Relaxed structures from a DFT study of As on Cd's site in CdSe (P63mc)

They can include metastable forms and reference structures, such as a clean host or a free molecule. Learned potentials proposed many of the starting structures, and made any amorphous part.

A periodic cell (AsCd23Se24, charge +2, net moment 1 μB), relaxed in DD-RSH-CAM:
48
Lattice="8.6326 0 -7.0431 -4.3163 7.476 -7.0431 4.3163 7.476 7.0431" pbc="T T T"
Se 2.133 8.728 -7.963
Se 6.463 8.706 -7.959
Se 4.296 4.982 -7.937
Cd 6.41 6.232 -7.05
Cd 4.266 2.542 -7
As 8.624 2.486 -7.049
Cd 2.145 6.237 -7.043
Cd 8.622 9.946 -7.039
Cd 4.302 9.959 -7.047
Cd 6.49 13.633 -7.041
Se 8.647 2.495 -4.555
Se 4.31 2.505 -4.372
Se -2.155 6.218 -4.366
Se 2.153 6.241 -4.396
Se 6.469 6.238 -4.43
Se 0.02 9.982 -4.421
Se 4.323 9.978 -4.412
Se 8.639 9.96 -4.392
Se 6.483 13.705 -4.423
Cd 6.432 1.211 -3.551
Cd 0.023 4.954 -3.6
Cd 4.314 5.012 -3.54
Cd 8.621 5.057 -3.55
Cd -2.074 8.701 -3.545
Cd 2.179 8.73 -3.53
Cd 6.471 8.729 -3.537
Cd 8.62 12.445 -3.534
Cd 0.035 12.461 -3.527
Cd 4.326 12.46 -3.528
Se 4.324 4.995 -0.899
Se 8.636 4.981 -0.919
Se 2.129 8.681 -0.884
Se 6.506 8.716 -0.89
Se 0 12.439 -0.889
Se 4.294 12.491 -0.882
Se 2.004 1.317 -0.824
Se 0.008 4.82 -0.835
Se 10.921 8.802 -0.829
Cd 4.308 9.961 -0.078
Cd 4.348 2.546 0.004
Cd 2.226 6.23 0.05
Cd 6.483 6.232 0.002
Cd 2.124 13.636 0.05
Se 6.492 6.243 2.65
Se 4.322 9.968 2.588
Se 2.179 6.235 2.678
Cd 2.182 8.75 3.447
Cd 6.449 8.729 3.451

A periodic cell (AsCd23Se24, charge +1), relaxed in DD-RSH-CAM:
48
Lattice="8.6326 0 -7.0431 -4.3163 7.476 -7.0431 4.3163 7.476 7.0431" pbc="T T T"
Se 4.309 4.976 -7.934
Se 2.136 8.721 -7.946
Se 6.476 8.712 -7.935
Cd 2.154 6.231 -7.052
Cd 6.451 6.221 -7.063
Cd 4.308 9.96 -7.069
Cd 6.47 13.666 -7.051
As 8.612 2.485 -7.042
Se 4.313 2.497 -4.395
Se 8.653 2.487 -4.438
Se -2.152 6.227 -4.388
Se 2.162 6.238 -4.406
Se 6.479 6.23 -4.429
Se 0.018 9.979 -4.411
Se 4.325 9.977 -4.423
Se 8.638 9.968 -4.4
Se 6.481 13.709 -4.419
Cd 0.018 4.972 -3.575
Cd 6.455 1.229 -3.541
Cd 4.323 4.998 -3.545
Cd 8.628 5.019 -3.535
Cd -2.099 8.711 -3.526
Cd 2.181 8.73 -3.537
Cd 6.473 8.723 -3.547
Cd 0.02 12.462 -3.523
Cd 4.325 12.461 -3.533
Cd 8.628 12.457 -3.534
Se 0.018 4.906 -0.876
Se 4.319 4.989 -0.9
Se 8.62 4.982 -0.898
Se 2.144 8.7 -0.89
Se 6.472 8.714 -0.898
Se 10.825 8.743 -0.874
Se -0.002 12.454 -0.881
Se 4.305 12.476 -0.886
Se 2.079 1.294 -0.847
Cd 4.335 2.528 0.002
Cd 2.196 6.231 0.018
Cd 6.471 6.234 0.004
Cd 0.002 9.958 -0.001
Cd 4.307 9.968 -0.043
Cd 8.59 9.981 0.008
Cd 2.142 13.675 0.019
Se 6.482 6.243 2.65
Se 4.318 9.968 2.614
Se 2.17 6.227 2.653
Cd 2.167 8.732 3.475
Cd 6.462 8.732 3.49

A periodic cell (AsCd23Se24, charge -1), relaxed in DD-RSH-CAM:
48
Lattice="8.6326 0 -7.0431 -4.3163 7.476 -7.0431 4.3163 7.476 7.0431" pbc="T T T"
Se 4.293 4.987 -7.977
Se 2.148 8.71 -7.887
Se 6.446 8.672 -7.943
Cd 2.162 6.215 -7.058
Cd -2.107 6.318 -7.125
Cd -0.094 9.857 -7.085
Cd 4.324 9.957 -7.068
Cd 6.546 13.666 -7.051
Cd 4.396 2.544 -6.988
Cd 6.465 6.129 -7.011
As 7.838 2.935 -6.791
Se -2.112 6.201 -4.451
Se 4.299 2.471 -4.352
Se 2.21 6.219 -4.409
Se 6.496 6.264 -4.369
Se 0.038 9.946 -4.407
Se 4.357 9.969 -4.408
Se 8.66 9.964 -4.44
Se 6.501 13.735 -4.406
Se 8.629 2.512 -4.335
Cd 0.038 4.944 -3.582
Cd -2.126 8.687 -3.565
Cd 8.668 12.464 -3.578
Cd 6.478 1.276 -3.484
Cd 4.365 4.967 -3.507
Cd 8.63 4.997 -3.475
Cd 2.199 8.714 -3.531
Cd 6.517 8.746 -3.482
Cd 0.017 12.432 -3.521
Cd 4.348 12.464 -3.543
Cd 2.212 1.202 -3.331
Se 0.03 5.126 -0.955
Se 10.648 8.615 -0.98
Se 4.385 4.933 -0.862
Se 2.185 8.693 -0.881
Se 0.053 12.413 -0.879
Se 4.333 12.44 -0.894
Se 1.995 1.315 -0.767
Se 8.648 4.986 -0.833
Se 6.505 8.746 -0.848
Cd 2.241 6.184 -0.015
Cd 6.493 6.259 0.022
Cd -0.021 9.905 -0.048
Cd 4.329 9.954 0.001
Se 2.173 6.195 2.629
Se 4.39 9.925 2.638
Se 6.488 6.233 2.668
Cd 2.207 8.714 3.441

A periodic cell (AsCd23Se24, net moment 1 μB), relaxed in DD-RSH-CAM:
48
Lattice="8.6326 0 -7.0431 -4.3163 7.476 -7.0431 4.3163 7.476 7.0431" pbc="T T T"
Cd 4.345 4.988 -10.584
Cd 2.165 8.726 -10.554
Se 4.336 4.961 -7.937
Se 2.136 8.709 -7.919
Se 6.47 8.733 -7.935
Cd 2.175 6.212 -7.072
Cd 6.481 6.238 -7.073
Cd -2.137 6.325 -7.099
Cd 4.295 9.96 -7.07
Cd 6.511 13.656 -7.052
As 8.078 2.784 -6.834
Se 4.329 2.477 -4.413
Se -2.123 6.208 -4.433
Se 2.196 6.227 -4.421
Se 6.505 6.218 -4.428
Se 0.054 9.973 -4.428
Se 4.351 9.975 -4.421
Se 8.655 9.97 -4.418
Se 6.504 13.717 -4.412
Se 8.692 2.469 -4.327
Cd 0.036 4.947 -3.612
Cd 6.501 8.712 -3.554
Cd 4.349 4.971 -3.546
Cd 8.646 4.993 -3.505
Cd -2.047 8.679 -3.535
Cd 2.201 8.721 -3.545
Cd 0.036 12.456 -3.529
Cd 4.341 12.466 -3.54
Cd 2.203 1.239 -3.409
Se 4.355 4.942 -0.9
Se 0.021 5.022 -0.939
Se 8.634 4.985 -0.867
Se 2.155 8.693 -0.896
Se 6.436 8.703 -0.912
Se 10.703 8.67 -0.948
Se 0.04 12.451 -0.886
Se 4.316 12.469 -0.893
Se 1.991 1.341 -0.809
Cd 4.234 2.425 -0.044
Cd 2.232 6.202 -0.016
Cd 6.473 6.23 0.01
Cd 8.575 9.947 -0.013
Cd 0.007 9.959 -0.02
Cd 4.297 9.975 -0.032
Se 2.179 6.202 2.624
Se 4.373 9.931 2.611
Se 6.499 6.251 2.651
Cd 2.196 8.715 3.431
